Relaxed structures: Ca2ZnGa6

One point defect at a time was put into Ca2ZnGa6: Ga-on-Zn antisite; Ga interstitial. The perfect cell has 36 atoms. Its lattice was held, and the atoms relaxed.

A neutral Ga-on-Zn antisite in Ca2ZnGa6 (C2/m), 36-atom cell, relaxed in r2SCAN:
{"group": "C2/m", "cell": {"a": 12.194, "b": 11.803, "c": 10.253, "beta": 106.56}, "sites": [["Ca", "4i", 0.0728, 0.5, 0.3525], ["Ca", "4i", 0.074, 0, 0.3526], ["Ca", "8j", 0.0765, 0.2495, 0.8543], ["Ga", "2a", 0, 0, 0], ["Ga", "4i", 0.1656, 0.5, 0.8815], ["Ga", "4i", 0.1671, 0, 0.8772], ["Ga", "8j", 0.1626, 0.2503, 0.3811], ["Ga", "8j", 0.1644, 0.3623, 0.1387], ["Ga", "8j", 0.1669, 0.3873, 0.6344], ["Ga", "8j", 0.1672, 0.1125, 0.6356], ["Ga", "8j", 0.1685, 0.1395, 0.1392], ["Zn", "2b", 0, 0.5, 0], ["Zn", "4h", 0, 0.2491, 0.5]]}

A neutral Ga-on-Zn antisite in Ca2ZnGa6 (C2/m), 36-atom cell, relaxed in PBEsol:
{"group": "C2/m", "cell": {"a": 12.076, "b": 11.75, "c": 10.165, "beta": 106.02}, "sites": [["Ca", "4i", 0.0727, 0.5, 0.3522], ["Ca", "4i", 0.0737, 0, 0.3521], ["Ca", "8j", 0.076, 0.2494, 0.8538], ["Ga", "2a", 0, 0, 0], ["Ga", "4i", 0.1635, 0.5, 0.88], ["Ga", "4i", 0.1652, 0, 0.8754], ["Ga", "8j", 0.1609, 0.2501, 0.3794], ["Ga", "8j", 0.1645, 0.3629, 0.1366], ["Ga", "8j", 0.1667, 0.3868, 0.6326], ["Ga", "8j", 0.1673, 0.1129, 0.6335], ["Ga", "8j", 0.169, 0.1391, 0.1373], ["Zn", "2b", 0, 0.5, 0], ["Zn", "4h", 0, 0.249, 0.5]]}

A neutral Ga interstitial in Ca2ZnGa6 (C2/m), 36-atom cell, relaxed in r2SCAN:
37
Lattice="-1.7193 5.9017 5.8498 -1.7193 -5.9017 5.8498 10.2525 0 -0.0318" pbc="T T T"
Ca 3.293 -0.33 0.965
Ga 6.121 -0.98 1.774
Ga 8.437 0.253 1.801
Ga 5.909 1.63 1.771
Ga 0.876 -1.778 2.033
Ga 0.714 1.364 1.988
Ga 5.322 -2.507 3.664
Ga 7.801 -1.341 3.831
Ga 7.655 1.764 3.805
Ga 5.242 3.255 3.813
Ga 2.657 -1.613 4.031
Ga 0.079 -0.245 3.997
Ga 2.391 0.975 4.05
Ca 5.226 0.337 4.85
Ca -0.17 -3.158 4.909
Ca 0.059 2.738 5.037
Zn 8.49 -5.853 5.773
Ga 2.479 -3.628 5.764
Zn 3.399 2.942 5.824
Zn 4.359 -2.243 5.89
Zn -1.62 -0.104 5.929
Ca 6.745 3.169 6.641
Ca 6.966 -2.739 6.747
Ca 1.714 -0.302 6.839
Ga 4.177 1.544 7.721
Ga -0.753 -1.911 7.844
Ga 6.81 0.307 7.771
Ga -1.067 1.543 7.758
Ga 4.519 -0.948 7.903
Ga 1.579 2.652 7.851
Ga 1.498 -3.397 8.04
Ga 0.588 0.938 9.578
Ga -1.704 -0.316 9.745
Ga 5.838 1.9 9.669
Ga 0.897 -1.534 9.806
Ga 6.143 -1.533 9.765
Ca 3.384 0.297 10.676

A neutral Ga interstitial in Ca2ZnGa6 (C2/m), 36-atom cell, relaxed in PBEsol:
37
Lattice="-1.6762 5.8748 5.8004 -1.6762 -5.8748 5.8004 10.1653 0 0.0183" pbc="T T T"
Ca 3.233 -0.28 1.022
Ga 6.025 -1.078 1.759
Ga 8.329 0.173 1.754
Ga 5.879 1.572 1.795
Ga 0.768 -1.682 2.041
Ga 0.673 1.427 2.04
Ga 5.33 -2.581 3.714
Ga 7.799 -1.415 3.778
Ga 7.727 1.675 3.8
Ga 5.201 3.163 3.83
Ga 2.64 -1.558 4.012
Ga 0.143 -0.165 4.058
Ga 2.445 1.073 4.072
Ca 5.248 0.286 4.794
Ca -0.12 -3.071 4.939
Ca 0.085 2.8 5.047
Ga 2.516 -3.645 5.711
Zn 8.47 -5.838 5.805
Zn -1.642 -0.054 5.83
Zn 3.415 2.934 5.804
Zn 4.329 -2.201 5.89
Ca 6.721 3.08 6.582
Ca 6.92 -2.799 6.672
Ca 1.747 -0.262 6.802
Ga 6.791 0.198 7.689
Ga 4.207 1.51 7.69
Ga -1.041 1.582 7.712
Ga -0.802 -1.78 7.791
Ga 1.624 2.715 7.781
Ga 1.482 -3.302 7.935
Ga 4.471 -0.986 7.925
Ga 0.674 0.966 9.453
Ga 5.932 1.77 9.626
Ga 6.16 -1.573 9.713
Ga 0.913 -1.511 9.743
Ga -1.651 -0.207 9.732
Ca 3.394 0.251 10.613
